Relaxed structures: Ag2NiSn

In Ag2NiSn, every Ni atom was replaced by Co, Pd, Pt or Au. Each began in the structure of Ag2NiSn, and the atoms and the lattice relaxed within its symmetry.

Ag2AuSn (F-43m), unstable to distortion according to a learned potential, relaxed in PBEsol (VASP):
{"group": "F-43m", "cell": {"a": 6.661}, "sites": [["Ag", "4b", 0, 0, 0.5], ["Ag", "4c", 0.25, 0.25, 0.25], ["Au", "4d", 0.25, 0.25, 0.75], ["Sn", "4a", 0, 0, 0]]}

Ag2PdSn (F-43m), held on the lattice of Ag2NiSn, relaxed in PBEsol (VASP):
{"group": "F-43m", "cell": {"a": 6.367}, "sites": [["Ag", "4b", 0, 0, 0.5], ["Ag", "4c", 0.25, 0.25, 0.25], ["Pd", "4d", 0.25, 0.25, 0.75], ["Sn", "4a", 0, 0, 0]]}
